Relaxed structures: Nb3VCN3

In Nb3VCN3, every V atom was replaced by Al, Mo or Ta. Each began in the structure of Nb3VCN3, and the atoms and the lattice relaxed within its symmetry.

Nb3VCN3 (Pmm2), unstable to distortion according to a learned potential, relaxed in r2SCAN (VASP):
{"group": "Pmm2", "cell": {"a": 3.082, "b": 4.363, "c": 6.201}, "sites": [["C", "1d", 0.5, 0.5, 0.7606], ["N", "1a", 0, 0, 0.0055], ["N", "1a", 0, 0, 0.5051], ["N", "1d", 0.5, 0.5, 0.2393], ["Nb", "1b", 0, 0.5, 0.5073], ["Nb", "1c", 0.5, 0, 0.2451], ["Nb", "1c", 0.5, 0, 0.7641], ["V", "1b", 0, 0.5, 0.973]]}

Nb3AlCN3 (Pmm2), relaxed in PBE (Quantum ESPRESSO):
{"group": "Pmm2", "cell": {"a": 3.057, "b": 4.375, "c": 6.269}, "sites": [["Al", "1b", 0, 0.5, 0.9958], ["C", "1d", 0.5, 0.5, 0.77], ["N", "1a", 0, 0, 0.0068], ["N", "1a", 0, 0, 0.5028], ["N", "1d", 0.5, 0.5, 0.2178], ["Nb", "1b", 0, 0.5, 0.5035], ["Nb", "1c", 0.5, 0, 0.2588], ["Nb", "1c", 0.5, 0, 0.7445]]}

Nb3MoCN3 (Pmm2), unstable to distortion according to a learned potential, relaxed in PBE (Quantum ESPRESSO):
{"group": "Pmm2", "cell": {"a": 3.114, "b": 4.366, "c": 6.351}, "sites": [["C", "1d", 0.5, 0.5, 0.7375], ["Mo", "1b", 0, 0.5, 0.9581], ["N", "1a", 0, 0, 0.0182], ["N", "1a", 0, 0, 0.5166], ["N", "1d", 0.5, 0.5, 0.238], ["Nb", "1b", 0, 0.5, 0.4918], ["Nb", "1c", 0.5, 0, 0.2645], ["Nb", "1c", 0.5, 0, 0.7753]]}

Nb3TaCN3 (Pmm2), unstable to distortion according to a learned potential, relaxed in r2SCAN (VASP):
{"group": "Pmm2", "cell": {"a": 3.121, "b": 4.417, "c": 6.307}, "sites": [["C", "1d", 0.5, 0.5, 0.7532], ["N", "1a", 0, 0, 0.5005], ["N", "1a", 0, 0, 0.9995], ["N", "1d", 0.5, 0.5, 0.2451], ["Nb", "1b", 0, 0.5, 0.5118], ["Nb", "1c", 0.5, 0, 0.2525], ["Nb", "1c", 0.5, 0, 0.7478], ["Ta", "1b", 0, 0.5, 0.9897]]}

Nb3TaCN3 (Pmm2), unstable to distortion according to a learned potential, relaxed in PBE (Quantum ESPRESSO):
{"group": "Pmm2", "cell": {"a": 3.126, "b": 4.423, "c": 6.315}, "sites": [["C", "1d", 0.5, 0.5, 0.7524], ["N", "1a", 0, 0, 0.5008], ["N", "1a", 0, 0, 0.9998], ["N", "1d", 0.5, 0.5, 0.2451], ["Nb", "1b", 0, 0.5, 0.5092], ["Nb", "1c", 0.5, 0, 0.2526], ["Nb", "1c", 0.5, 0, 0.7484], ["Ta", "1b", 0, 0.5, 0.9917]]}

Nb3TaCN3 (Pmm2), held on the lattice of Nb3VCN3, relaxed in r2SCAN (VASP):
{"group": "Pmm2", "cell": {"a": 3.082, "b": 4.363, "c": 6.201}, "sites": [["C", "1d", 0.5, 0.5, 0.7522], ["N", "1a", 0, 0, 0.0003], ["N", "1a", 0, 0, 0.5008], ["N", "1d", 0.5, 0.5, 0.2454], ["Nb", "1b", 0, 0.5, 0.5085], ["Nb", "1c", 0.5, 0, 0.2527], ["Nb", "1c", 0.5, 0, 0.7487], ["Ta", "1b", 0, 0.5, 0.9914]]}

Nb3TaCN3 (Pmm2), held on the lattice of Nb3VCN3, relaxed in PBE (Quantum ESPRESSO):
{"group": "Pmm2", "cell": {"a": 3.084, "b": 4.373, "c": 6.208}, "sites": [["C", "1d", 0.5, 0.5, 0.7516], ["N", "1a", 0, 0, 0.0003], ["N", "1a", 0, 0, 0.5009], ["N", "1d", 0.5, 0.5, 0.2457], ["Nb", "1b", 0, 0.5, 0.5065], ["Nb", "1c", 0.5, 0, 0.2526], ["Nb", "1c", 0.5, 0, 0.749], ["Ta", "1b", 0, 0.5, 0.9933]]}
